Relaxed structures: YLu2F9

A uniaxial stress strained YLu2F9 along [11-20]. Positive strain is tensile. The atoms and the rest of the lattice relaxed, so that the only stress is the imposed one.

YLu2F9 (P-3m1), +1% uniaxial strain along [11-20], relaxed in PBEsol (GPAW) (doubtful):
{"group": "C2/m", "cell": {"a": 6.689, "b": 3.914, "c": 12.847, "beta": 90.52}, "sites": [["F", "2c", 0, 0, 0.5], ["F", "4i", 0.0001, 0, 0.8319], ["F", "4i", 0.1661, 0.5, 0.9622], ["F", "4i", 0.1662, 0.5, 0.2991], ["F", "4i", 0.1664, 0.5, 0.631], ["Lu", "4i", 0.0001, 0, 0.6659], ["Y", "2a", 0, 0, 0]]}

YLu2F9 (P-3m1), +2% uniaxial strain along [11-20], relaxed in PBEsol (GPAW):
{"group": "C2/m", "cell": {"a": 6.667, "b": 3.953, "c": 12.842, "beta": 91.03}, "sites": [["F", "2c", 0, 0, 0.5], ["F", "4i", 0, 0, 0.8319], ["F", "4i", 0.1656, 0.5, 0.9628], ["F", "4i", 0.1659, 0.5, 0.2998], ["F", "4i", 0.1661, 0.5, 0.6317], ["Lu", "4i", 0, 0, 0.6659], ["Y", "2a", 0, 0, 0]]}

YLu2F9 (P-3m1), +3% uniaxial strain along [11-20], relaxed in PBEsol (GPAW) (doubtful):
{"group": "C2/m", "cell": {"a": 6.647, "b": 3.992, "c": 12.837, "beta": 91.51}, "sites": [["F", "2c", 0, 0, 0.5], ["F", "4i", 0, 0, 0.8319], ["F", "4i", 0.1652, 0.5, 0.9635], ["F", "4i", 0.1657, 0.5, 0.6324], ["F", "4i", 0.1658, 0.5, 0.3005], ["Lu", "4i", 0.0001, 0, 0.3341], ["Y", "2a", 0, 0, 0]]}

YLu2F9 (P-3m1), +3% uniaxial strain along [11-20], other dimensions held, relaxed in PBEsol (GPAW) (doubtful):
{"group": "C2/m", "cell": {"a": 6.712, "b": 3.992, "c": 12.847, "beta": 90.0}, "sites": [["F", "2c", 0, 0, 0.5], ["F", "4i", 0.0003, 0, 0.1681], ["F", "4i", 0.1669, 0.5, 0.965], ["F", "4i", 0.167, 0.5, 0.6341], ["F", "4i", 0.1674, 0.5, 0.3022], ["Lu", "4i", 0.0002, 0, 0.3341], ["Y", "2a", 0, 0, 0]]}
